Crystal record: HfSi4C5 (Cm)

This crystal was modelled from SnSi4C5 (Cm; itself made from SiC by substitution) by replacing Sn by Hf.

PBE: plane-wave DFT (VASP), gave the structure
HSE06@PBE: hybrid DFT (GPAW), at the PBE geometry
PET-MAD-S 1.6: machine-learned potential, relaxed for itself

Computing times, on virtual CPUs of a shared server
Method | k-points | One run
PBE (VASP) | 9×9×4 | not given
GLLB-SC (GPAW) | 9×9×4 | 4.1 min on 2 CPUs
HSE06@PBE (GPAW) | 5×5×2 | 3.7 min on 2 CPUs
PET-MAD-S 1.6 | n/a | under 1 s on 1 CPU
One run is the wall time to compute the 10-atom cell from scratch, at fixed geometry with those k-points, plus any analysis of its bands, orbitals and charges, which differs between methods.

The HSE06@PBE k-mesh misses a band edge, which was reached by a step of 0.14 eV along the PBE bands. The formation energy's elemental references include diamond-cubic C. In PBE, the valence edge lies off the points of symmetry and was only roughly located, which at times puts the hole mass 10% or more off.

data_HfSi4C5
_symmetry_space_group_name_H-M 'Cm'
_symmetry_Int_Tables_number 8
_cell_length_a 10.59
_cell_length_b 3.174
_cell_length_c 7.882
_cell_angle_alpha 90
_cell_angle_beta 119.74
_cell_angle_gamma 90
loop_
_atom_site_label
_atom_site_fract_x
_atom_site_fract_y
_atom_site_fract_z
C1 0.9947 0 0.9911
C2 0.4216 0 0.6027
C3 0.7959 0 0.2049
C4 0.2059 0 0.8318
C5 0.5807 0 0.3648
Si1 0.594 0 0.1364
Si2 0.007 0 0.755
Si3 0.3964 0 0.3459
Si4 0.8028 0 0.9648
Hf1 0.201 0 0.5526

Band gap (eV): PBE gives 1.34, HSE06@PBE gives 2.12
Formation energy (eV/atom): PBE gives −0.150, PET-MAD-S 1.6 gives −0.245
Volume per atom (Å³): PBE gives 11.50, PET-MAD-S 1.6 gives 11.31
Bulk modulus (GPa): PET-MAD-S 1.6 gives 201
Harmonic-mean electron mass (m_e): PBE gives 0.593
Harmonic-mean hole mass (m_e): PBE gives 0.95

In PBE the gap is indirect; the valence edge is mainly C p.

At 0 K, PET-MAD-S 1.6 finds no imaginary vibration in a supercell of 80 atoms.